Relaxed structures: AgAlO2

A uniaxial stress strained AgAlO2 along [001]. Positive strain is tensile. The atoms and the rest of the lattice relaxed, so that the only stress is the imposed one.

AgAlO2 (Pna21), relaxed in mBEEF (VASP):
{"group": "Pna2_1", "cell": {"a": 5.459, "b": 6.996, "c": 5.436}, "sites": [["Ag", "4a", 0.053, 0.1318, 0.0023], ["Al", "4a", 0.0608, 0.6247, 0.0041], ["O", "4a", 0.0289, 0.567, 0.317], ["O", "4a", 0.1298, 0.1778, 0.4414]]}

AgAlO2 (Pna21), +1.5% uniaxial strain along [001], relaxed in r2SCAN (our DFT code):
{"group": "Pna2_1", "cell": {"a": 5.366, "b": 6.923, "c": 5.499}, "sites": [["Ag", "4a", 0.0582, 0.1402, 0.0083], ["Al", "4a", 0.0667, 0.6241, 0.0029], ["O", "4a", 0.0306, 0.5659, 0.313], ["O", "4a", 0.1167, 0.1704, 0.4406]]}

AgAlO2 (Pna21), +1.5% uniaxial strain along [001], relaxed in PBEsol (our DFT code):
{"group": "Pna2_1", "cell": {"a": 5.327, "b": 6.844, "c": 5.529}, "sites": [["Ag", "4a", 0.0618, 0.1476, 0.0145], ["Al", "4a", 0.072, 0.6233, 0.0011], ["O", "4a", 0.0335, 0.5675, 0.3115], ["O", "4a", 0.1067, 0.1643, 0.4378]]}

AgAlO2 (Pna21), +1.5% uniaxial strain along [001], relaxed in mBEEF (VASP):
{"group": "Pna2_1", "cell": {"a": 5.422, "b": 6.957, "c": 5.517}, "sites": [["Ag", "4a", 0.0623, 0.1404, 0.0086], ["Al", "4a", 0.0643, 0.6244, 0.0027], ["O", "4a", 0.0282, 0.5637, 0.3105], ["O", "4a", 0.1228, 0.1738, 0.4431]]}

AgAlO2 (Pna21), +3% uniaxial strain along [001], relaxed in r2SCAN (our DFT code):
{"group": "Pna2_1", "cell": {"a": 5.346, "b": 6.872, "c": 5.58}, "sites": [["Ag", "4a", 0.062, 0.1435, 0.0122], ["Al", "4a", 0.0678, 0.6234, 0.0026], ["O", "4a", 0.03, 0.5645, 0.3088], ["O", "4a", 0.1139, 0.1682, 0.4412]]}

AgAlO2 (Pna21), +3% uniaxial strain along [001], relaxed in PBEsol (our DFT code):
{"group": "Pna2_1", "cell": {"a": 5.31, "b": 6.79, "c": 5.611}, "sites": [["Ag", "4a", 0.0653, 0.1497, 0.0189], ["Al", "4a", 0.072, 0.6223, 0.0007], ["O", "4a", 0.033, 0.5672, 0.3079], ["O", "4a", 0.1055, 0.1629, 0.4374]]}

AgAlO2 (Pna21), +3% uniaxial strain along [001], relaxed in mBEEF (VASP):
{"group": "Pna2_1", "cell": {"a": 5.41, "b": 6.907, "c": 5.599}, "sites": [["Ag", "4a", 0.0642, 0.1422, 0.0107], ["Al", "4a", 0.0648, 0.6238, 0.0028], ["O", "4a", 0.0276, 0.5626, 0.3072], ["O", "4a", 0.1212, 0.1722, 0.4442]]}

AgAlO2 (Pna21), +4.5% uniaxial strain along [001], relaxed in r2SCAN (our DFT code):
{"group": "Pna2_1", "cell": {"a": 5.331, "b": 6.822, "c": 5.662}, "sites": [["Ag", "4a", 0.0654, 0.1458, 0.0157], ["Al", "4a", 0.0683, 0.6226, 0.0023], ["O", "4a", 0.0295, 0.5635, 0.3053], ["O", "4a", 0.1121, 0.1666, 0.4416]]}

AgAlO2 (Pna21), +4.5% uniaxial strain along [001], relaxed in PBEsol (our DFT code):
{"group": "Pna2_1", "cell": {"a": 5.296, "b": 6.734, "c": 5.692}, "sites": [["Ag", "4a", 0.0683, 0.1512, 0.023], ["Al", "4a", 0.0717, 0.6212, 0.0003], ["O", "4a", 0.0326, 0.5672, 0.3046], ["O", "4a", 0.105, 0.1617, 0.4368]]}

AgAlO2 (Pna21), +4.5% uniaxial strain along [001], relaxed in mBEEF (VASP):
{"group": "Pna2_1", "cell": {"a": 5.399, "b": 6.857, "c": 5.68}, "sites": [["Ag", "4a", 0.0655, 0.1435, 0.0129], ["Al", "4a", 0.0649, 0.623, 0.0027], ["O", "4a", 0.027, 0.5616, 0.304], ["O", "4a", 0.1202, 0.1707, 0.4451]]}

AgAlO2 (Pna21), +4.5% uniaxial strain along [001], other dimensions held, relaxed in r2SCAN (our DFT code):
{"group": "Pna2_1", "cell": {"a": 5.394, "b": 6.97, "c": 5.662}, "sites": [["Ag", "4a", 0.0623, 0.1422, 0.0106], ["Al", "4a", 0.0651, 0.6232, 0.0032], ["O", "4a", 0.0284, 0.5631, 0.3078], ["O", "4a", 0.1179, 0.1708, 0.4432]]}

AgAlO2 (Pna21), +4.5% uniaxial strain along [001], other dimensions held, relaxed in PBEsol (our DFT code):
{"group": "Pna2_1", "cell": {"a": 5.35, "b": 6.896, "c": 5.692}, "sites": [["Ag", "4a", 0.0647, 0.1488, 0.0181], ["Al", "4a", 0.069, 0.6221, 0.0012], ["O", "4a", 0.0311, 0.5662, 0.307], ["O", "4a", 0.1096, 0.1656, 0.4385]]}

AgAlO2 (Pna21), +4.5% uniaxial strain along [001], other dimensions held, relaxed in mBEEF (VASP):
{"group": "Pna2_1", "cell": {"a": 5.458, "b": 6.997, "c": 5.68}, "sites": [["Ag", "4a", 0.0669, 0.142, 0.0102], ["Al", "4a", 0.0624, 0.6237, 0.003], ["O", "4a", 0.0259, 0.5606, 0.3052], ["O", "4a", 0.1252, 0.1747, 0.4464]]}
